Relaxed structures: TaNbAsP

In TaNbAsP, every P atom was replaced by N, Sb or Bi. Each began in the structure of TaNbAsP, and the atoms and the lattice relaxed within its symmetry.

TaNbAsP (Pc), relaxed in OFR2 (VASP):
{"group": "Pc", "cell": {"a": 4.79, "b": 4.783, "c": 6.232, "beta": 112.53}, "sites": [["As", "2a", 0.087, 0.1229, 0.6673], ["Nb", "2a", 0.9927, 0.3795, 0.9987], ["P", "2a", 0.5787, 0.3729, 0.1634], ["Ta", "2a", 0.5069, 0.1305, 0.5011]]}

TaNbAsP (Pc), relaxed in r2SCAN+SOC (our DFT code):
{"group": "Pc", "cell": {"a": 4.801, "b": 4.795, "c": 6.261, "beta": 112.48}, "sites": [["As", "2a", 0.0872, 0.1227, 0.6674], ["Nb", "2a", 0.9925, 0.3795, 0.9985], ["P", "2a", 0.5788, 0.3728, 0.1637], ["Ta", "2a", 0.5068, 0.1304, 0.5009]]}

TaNbAsP (Pc), relaxed in HSE06 (our DFT code):
{"group": "Pc", "cell": {"a": 4.783, "b": 4.777, "c": 6.222, "beta": 112.55}, "sites": [["As", "2a", 0.0868, 0.1232, 0.6672], ["Nb", "2a", 0.9928, 0.3792, 0.9987], ["P", "2a", 0.579, 0.3731, 0.1635], ["Ta", "2a", 0.5066, 0.1302, 0.5011]]}

TaNbAsP (Pc), relaxed in HISS (our DFT code):
{"group": "Pc", "cell": {"a": 4.766, "b": 4.759, "c": 6.209, "beta": 112.52}, "sites": [["As", "2a", 0.0869, 0.1232, 0.6673], ["Nb", "2a", 0.9928, 0.3791, 0.9985], ["P", "2a", 0.5791, 0.3731, 0.1637], ["Ta", "2a", 0.5065, 0.1301, 0.501]]}

TaNbAsP (Pc), relaxed in optB88-vdW (CP2K):
{"group": "Pc", "cell": {"a": 4.84, "b": 4.831, "c": 6.295, "beta": 112.51}, "sites": [["As", "2a", 0.0878, 0.1222, 0.6677], ["Nb", "2a", 0.9917, 0.3802, 0.9985], ["P", "2a", 0.5781, 0.3724, 0.1632], ["Ta", "2a", 0.5077, 0.1313, 0.5012]]}

TaNbAsN (Pc), relaxed in r2SCAN (our DFT code):
{"group": "Pc", "cell": {"a": 4.846, "b": 4.995, "c": 6.239, "beta": 119.87}, "sites": [["As", "2a", 0.0873, 0.0867, 0.6558], ["N", "2a", 0.5507, 0.4673, 0.2295], ["Nb", "2a", 0.0245, 0.4131, 0.971], ["Ta", "2a", 0.5027, 0.257, 0.4743]]}

TaNbAsN (Pc), relaxed in PBEsol (our DFT code):
{"group": "Pc", "cell": {"a": 4.804, "b": 4.959, "c": 6.169, "beta": 119.59}, "sites": [["As", "2a", 0.0883, 0.0874, 0.6549], ["N", "2a", 0.5493, 0.4676, 0.2282], ["Nb", "2a", 0.0241, 0.4128, 0.9721], ["Ta", "2a", 0.5035, 0.2516, 0.4753]]}

TaNbAsN (Pc), relaxed in r2SCAN+SOC (our DFT code):
{"group": "Pc", "cell": {"a": 4.845, "b": 4.994, "c": 6.239, "beta": 119.89}, "sites": [["As", "2a", 0.0874, 0.0867, 0.6558], ["N", "2a", 0.5506, 0.4674, 0.2294], ["Nb", "2a", 0.0244, 0.4131, 0.971], ["Ta", "2a", 0.5028, 0.257, 0.4743]]}

TaNbAsN (Pc), relaxed in HSE06 (our DFT code):
{"group": "Pc", "cell": {"a": 4.84, "b": 4.959, "c": 6.219, "beta": 119.98}, "sites": [["As", "2a", 0.0889, 0.0887, 0.6565], ["N", "2a", 0.5495, 0.4673, 0.2293], ["Nb", "2a", 0.0222, 0.4126, 0.9698], ["Ta", "2a", 0.5046, 0.2564, 0.475]]}

TaNbAsN (Pc), relaxed in HISS (our DFT code):
{"group": "Pc", "cell": {"a": 4.836, "b": 4.941, "c": 6.206, "beta": 120.06}, "sites": [["As", "2a", 0.0893, 0.0898, 0.6566], ["N", "2a", 0.5495, 0.4667, 0.2296], ["Nb", "2a", 0.0215, 0.4121, 0.969], ["Ta", "2a", 0.5049, 0.2571, 0.4753]]}

TaNbAsN (Pc), relaxed in optB88-vdW (CP2K):
{"group": "Pc", "cell": {"a": 4.864, "b": 5.042, "c": 6.258, "beta": 119.72}, "sites": [["As", "2a", 0.0877, 0.0844, 0.6561], ["N", "2a", 0.5496, 0.4679, 0.2286], ["Nb", "2a", 0.0244, 0.4151, 0.9714], ["Ta", "2a", 0.5036, 0.2597, 0.4743]]}

TaNbAsSb (Pc), relaxed in r2SCAN (our DFT code):
{"group": "Pc", "cell": {"a": 5.076, "b": 5.084, "c": 6.526, "beta": 112.88}, "sites": [["As", "2a", 0.0768, 0.1288, 0.6604], ["Nb", "2a", 0.0109, 0.3603, 0.0015], ["Sb", "2a", 0.5913, 0.3804, 0.1695], ["Ta", "2a", 0.4863, 0.1152, 0.4991]]}

TaNbAsSb (Pc), relaxed in PBEsol (our DFT code):
{"group": "Pc", "cell": {"a": 5.049, "b": 5.057, "c": 6.448, "beta": 113.05}, "sites": [["As", "2a", 0.0749, 0.1302, 0.659], ["Nb", "2a", 0.0124, 0.3597, 0.0026], ["Sb", "2a", 0.592, 0.3812, 0.1693], ["Ta", "2a", 0.4859, 0.1145, 0.4995]]}

TaNbAsSb (Pc), relaxed in r2SCAN+SOC (our DFT code):
{"group": "Pc", "cell": {"a": 5.075, "b": 5.083, "c": 6.526, "beta": 112.88}, "sites": [["As", "2a", 0.0767, 0.1289, 0.6604], ["Nb", "2a", 0.011, 0.3602, 0.0015], ["Sb", "2a", 0.5914, 0.3804, 0.1696], ["Ta", "2a", 0.4861, 0.1152, 0.499]]}

TaNbAsSb (Pc), relaxed in HSE06 (our DFT code):
{"group": "Pc", "cell": {"a": 5.055, "b": 5.064, "c": 6.477, "beta": 113.04}, "sites": [["As", "2a", 0.0762, 0.1294, 0.6602], ["Nb", "2a", 0.0108, 0.3606, 0.002], ["Sb", "2a", 0.5914, 0.3803, 0.1689], ["Ta", "2a", 0.4868, 0.1158, 0.4994]]}

TaNbAsSb (Pc), relaxed in HISS (our DFT code):
{"group": "Pc", "cell": {"a": 5.036, "b": 5.046, "c": 6.462, "beta": 113.03}, "sites": [["As", "2a", 0.0767, 0.1292, 0.6606], ["Nb", "2a", 0.0103, 0.3608, 0.0018], ["Sb", "2a", 0.5913, 0.38, 0.1689], ["Ta", "2a", 0.487, 0.1162, 0.4993]]}

TaNbAsSb (Pc), relaxed in optB88-vdW (CP2K):
{"group": "Pc", "cell": {"a": 5.129, "b": 5.137, "c": 6.594, "beta": 112.95}, "sites": [["As", "2a", 0.0761, 0.1293, 0.6599], ["Nb", "2a", 0.0122, 0.3587, 0.0017], ["Sb", "2a", 0.5927, 0.3802, 0.1703], ["Ta", "2a", 0.4843, 0.1148, 0.4986]]}

TaNbAsBi (Pc), relaxed in PBEsol (our DFT code):
{"group": "Pc", "cell": {"a": 5.132, "b": 5.136, "c": 6.527, "beta": 113.12}, "sites": [["As", "2a", 0.0704, 0.1339, 0.6561], ["Bi", "2a", 0.6007, 0.3851, 0.1741], ["Nb", "2a", 0.0221, 0.3472, 0.0043], ["Ta", "2a", 0.472, 0.1083, 0.496]]}

TaNbAsBi (Pc), relaxed in OFR2 (VASP):
{"group": "Pc", "cell": {"a": 5.136, "b": 5.14, "c": 6.564, "beta": 112.99}, "sites": [["As", "2a", 0.0716, 0.133, 0.6569], ["Bi", "2a", 0.6003, 0.3846, 0.1743], ["Nb", "2a", 0.0213, 0.3476, 0.0037], ["Ta", "2a", 0.4721, 0.1088, 0.4956]]}

TaNbAsBi (Pc), relaxed in r2SCAN+SOC (our DFT code):
{"group": "Pc", "cell": {"a": 5.155, "b": 5.159, "c": 6.605, "beta": 112.95}, "sites": [["As", "2a", 0.0732, 0.1323, 0.6578], ["Bi", "2a", 0.5997, 0.3841, 0.1742], ["Nb", "2a", 0.0205, 0.3474, 0.0031], ["Ta", "2a", 0.4719, 0.1091, 0.4955]]}

TaNbAsBi (Pc), relaxed in HSE06 (our DFT code):
{"group": "Pc", "cell": {"a": 5.133, "b": 5.141, "c": 6.559, "beta": 113.12}, "sites": [["As", "2a", 0.0726, 0.1325, 0.6576], ["Bi", "2a", 0.5992, 0.3838, 0.1734], ["Nb", "2a", 0.0195, 0.3485, 0.0034], ["Ta", "2a", 0.474, 0.11, 0.4962]]}

TaNbAsBi (Pc), relaxed in HISS (our DFT code):
{"group": "Pc", "cell": {"a": 5.114, "b": 5.122, "c": 6.542, "beta": 113.12}, "sites": [["As", "2a", 0.0732, 0.1321, 0.6579], ["Bi", "2a", 0.5989, 0.3835, 0.1732], ["Nb", "2a", 0.0189, 0.3488, 0.0032], ["Ta", "2a", 0.4743, 0.1105, 0.4961]]}

TaNbAsBi (Pc), relaxed in optB88-vdW (CP2K):
{"group": "Pc", "cell": {"a": 5.224, "b": 5.227, "c": 6.68, "beta": 113.03}, "sites": [["As", "2a", 0.0719, 0.1332, 0.6568], ["Bi", "2a", 0.6022, 0.3851, 0.1757], ["Nb", "2a", 0.0232, 0.3438, 0.0036], ["Ta", "2a", 0.4679, 0.1075, 0.4944]]}
